Relaxed structures: Ti3AlN

Hydrostatic pressure was applied to Ti3AlN. The atoms and the lattice relaxed at each pressure.

Ti3AlN (Pm-3m), at 1.5 GPa, relaxed in PBEsol (VASP):
{"group": "Pm-3m", "cell": {"a": 4.075}, "sites": [["Al", "1a", 0, 0, 0], ["N", "1b", 0.5, 0.5, 0.5], ["Ti", "3c", 0, 0.5, 0.5]]}

Ti3AlN (Pm-3m), at 3 GPa, relaxed in PBEsol (VASP):
{"group": "Pm-3m", "cell": {"a": 4.064}, "sites": [["Al", "1a", 0, 0, 0], ["N", "1b", 0.5, 0.5, 0.5], ["Ti", "3c", 0, 0.5, 0.5]]}

Ti3AlN (Pm-3m), at 6 GPa, relaxed in PBEsol (VASP):
{"group": "Pm-3m", "cell": {"a": 4.043}, "sites": [["Al", "1a", 0, 0, 0], ["N", "1b", 0.5, 0.5, 0.5], ["Ti", "3c", 0, 0.5, 0.5]]}
